Relaxed structures: Au3Cu

Biaxial strain was applied to Au3Cu in the (001) plane. Positive strain is tensile. Indices refer to the conventional cell of the ordered crystal (Pmmn). On the hexagonal axes of the simpler crystal in which Cu and Au aren't told apart, (001) is of the type {10-10}. The atoms and the rest of the lattice relaxed, so that the only stress is the imposed one.

Au3Cu (Pmmn), relaxed in r2SCAN:
{"group": "Pmmn", "origin": 2, "cell": {"a": 4.692, "b": 5.593, "c": 4.932}, "sites": [["Au", "2b", 0.25, 0.75, 0.1539], ["Au", "4e", 0.25, 0.0015, 0.6656], ["Cu", "2a", 0.25, 0.25, 0.1644]]}

Au3Cu (Pmmn), relaxed in PBEsol:
{"group": "Pmmn", "origin": 2, "cell": {"a": 4.633, "b": 5.564, "c": 4.882}, "sites": [["Au", "2b", 0.25, 0.75, 0.1558], ["Au", "4e", 0.25, 0.0014, 0.6665], ["Cu", "2a", 0.25, 0.25, 0.1656]]}

Au3Cu (Pmmn), -1.6% biaxial strain in the (001) plane, relaxed in r2SCAN:
{"group": "Pmmn", "origin": 2, "cell": {"a": 4.616, "b": 5.503, "c": 5.041}, "sites": [["Au", "2b", 0.25, 0.75, 0.1477], ["Au", "4e", 0.25, 0.0004, 0.6631], ["Cu", "2a", 0.25, 0.25, 0.1632]]}

Au3Cu (Pmmn), -1.6% biaxial strain in the (001) plane, relaxed in PBEsol:
{"group": "Pmmn", "origin": 2, "cell": {"a": 4.558, "b": 5.475, "c": 4.985}, "sites": [["Au", "2b", 0.25, 0.75, 0.149], ["Au", "4e", 0.25, 0.0004, 0.6633], ["Cu", "2a", 0.25, 0.25, 0.1636]]}

Au3Cu (Pmmn), -0.8% biaxial strain in the (001) plane, relaxed in r2SCAN:
{"group": "Pmmn", "origin": 2, "cell": {"a": 4.654, "b": 5.548, "c": 4.982}, "sites": [["Au", "2b", 0.25, 0.75, 0.151], ["Au", "4e", 0.25, 0.0009, 0.6644], ["Cu", "2a", 0.25, 0.25, 0.1637]]}

Au3Cu (Pmmn), -0.8% biaxial strain in the (001) plane, relaxed in PBEsol:
{"group": "Pmmn", "origin": 2, "cell": {"a": 4.595, "b": 5.519, "c": 4.93}, "sites": [["Au", "2b", 0.25, 0.75, 0.1527], ["Au", "4e", 0.25, 0.0009, 0.6649], ["Cu", "2a", 0.25, 0.25, 0.1644]]}

Au3Cu (Pmmn), +0.8% biaxial strain in the (001) plane, relaxed in r2SCAN:
{"group": "Pmmn", "origin": 2, "cell": {"a": 4.729, "b": 5.638, "c": 4.884}, "sites": [["Au", "2b", 0.25, 0.75, 0.1565], ["Au", "4e", 0.25, 0.0023, 0.6669], ["Cu", "2a", 0.25, 0.25, 0.1654]]}

Au3Cu (Pmmn), +0.8% biaxial strain in the (001) plane, relaxed in PBEsol:
{"group": "Pmmn", "origin": 2, "cell": {"a": 4.67, "b": 5.608, "c": 4.833}, "sites": [["Au", "2b", 0.25, 0.75, 0.1588], ["Au", "4e", 0.25, 0.0022, 0.6682], ["Cu", "2a", 0.25, 0.25, 0.167]]}

Au3Cu (Pmmn), +1.6% biaxial strain in the (001) plane, relaxed in r2SCAN:
{"group": "Pmmn", "origin": 2, "cell": {"a": 4.767, "b": 5.682, "c": 4.831}, "sites": [["Au", "2b", 0.25, 0.75, 0.1586], ["Au", "4e", 0.25, 0.0033, 0.668], ["Cu", "2a", 0.25, 0.25, 0.1663]]}

Au3Cu (Pmmn), +1.6% biaxial strain in the (001) plane, relaxed in PBEsol:
{"group": "Pmmn", "origin": 2, "cell": {"a": 4.707, "b": 5.653, "c": 4.78}, "sites": [["Au", "2b", 0.25, 0.75, 0.1614], ["Au", "4e", 0.25, 0.0031, 0.6696], ["Cu", "2a", 0.25, 0.25, 0.1684]]}

Au3Cu (Pmmn), +1.6% biaxial strain in the (001) plane, other dimensions held, relaxed in r2SCAN:
{"group": "Pmmn", "origin": 2, "cell": {"a": 4.767, "b": 5.682, "c": 4.932}, "sites": [["Au", "2b", 0.25, 0.75, 0.156], ["Au", "4e", 0.25, 0.0022, 0.6667], ["Cu", "2a", 0.25, 0.25, 0.1645]]}

Au3Cu (Pmmn), +1.6% biaxial strain in the (001) plane, other dimensions held, relaxed in PBEsol:
{"group": "Pmmn", "origin": 2, "cell": {"a": 4.707, "b": 5.653, "c": 4.883}, "sites": [["Au", "2b", 0.25, 0.75, 0.1582], ["Au", "4e", 0.25, 0.0021, 0.6677], ["Cu", "2a", 0.25, 0.25, 0.1661]]}
